Relaxed structures: In2GaAlSb4

In In2GaAlSb4, every Sb atom was replaced by P or As. Each began in the structure of In2GaAlSb4, and the atoms and the lattice relaxed within its symmetry.

In2GaAlSb4 (Pmm2), relaxed in r2SCAN+D3(BJ) (VASP):
{"group": "Pmm2", "cell": {"a": 4.467, "b": 8.934, "c": 6.333}, "sites": [["Al", "1b", 0, 0.5, 0.001], ["Ga", "1a", 0, 0, 0.999], ["In", "2h", 0.5, 0.249, 0.5], ["Sb", "1c", 0.5, 0, 0.2315], ["Sb", "1d", 0.5, 0.5, 0.2344], ["Sb", "2g", 0, 0.2493, 0.7671]]}

In2GaAlP4 (Pmm2), relaxed in PBE (VASP):
{"group": "Pmm2", "cell": {"a": 4.044, "b": 8.088, "c": 5.744}, "sites": [["Al", "1b", 0, 0.5, 0.0005], ["Ga", "1a", 0, 0, 0.9996], ["In", "2h", 0.5, 0.2504, 0.5], ["P", "1c", 0.5, 0, 0.2294], ["P", "1d", 0.5, 0.5, 0.2266], ["P", "2g", 0, 0.2509, 0.7719]]}

In2GaAlAs4 (Pmm2), relaxed in PBE (VASP):
{"group": "Pmm2", "cell": {"a": 4.211, "b": 8.422, "c": 5.97}, "sites": [["Al", "1b", 0, 0.5, 0.0005], ["As", "1c", 0.5, 0, 0.2311], ["As", "1d", 0.5, 0.5, 0.2277], ["As", "2g", 0, 0.251, 0.7705], ["Ga", "1a", 0, 0, 0.9997], ["In", "2h", 0.5, 0.2506, 0.5]]}

In2GaAlAs4 (Pmm2), relaxed in r2SCAN+D3(BJ) (VASP):
{"group": "Pmm2", "cell": {"a": 4.139, "b": 8.277, "c": 5.872}, "sites": [["Al", "1b", 0, 0.5, 0.0009], ["As", "1c", 0.5, 0, 0.2297], ["As", "1d", 0.5, 0.5, 0.2284], ["As", "2g", 0, 0.2505, 0.7708], ["Ga", "1a", 0, 0, 0.9994], ["In", "2h", 0.5, 0.25, 0.5]]}

In2GaAlAs4 (Pmm2), held on the lattice of In2GaAlSb4, relaxed in PBE (VASP):
{"group": "Pmm2", "cell": {"a": 4.546, "b": 9.089, "c": 6.434}, "sites": [["Al", "1b", 0, 0.5, 0.9986], ["As", "1c", 0.5, 0, 0.2362], ["As", "1d", 0.5, 0.5, 0.2276], ["As", "2g", 0, 0.2528, 0.7678], ["Ga", "1a", 0, 0, 0.0018], ["In", "2h", 0.5, 0.252, 0.5001]]}

In2GaAlAs4 (Pmm2), held on the lattice of In2GaAlSb4, relaxed in LDA (CP2K):
{"group": "Pmm2", "cell": {"a": 4.436, "b": 8.864, "c": 6.261}, "sites": [["Al", "1b", 0, 0.5, 0.0002], ["As", "1c", 0.5, 0, 0.234], ["As", "1d", 0.5, 0.5, 0.231], ["As", "2g", 0, 0.2508, 0.7673], ["Ga", "1a", 0, 0, 0.0001], ["In", "2h", 0.5, 0.2504, 0.5001]]}
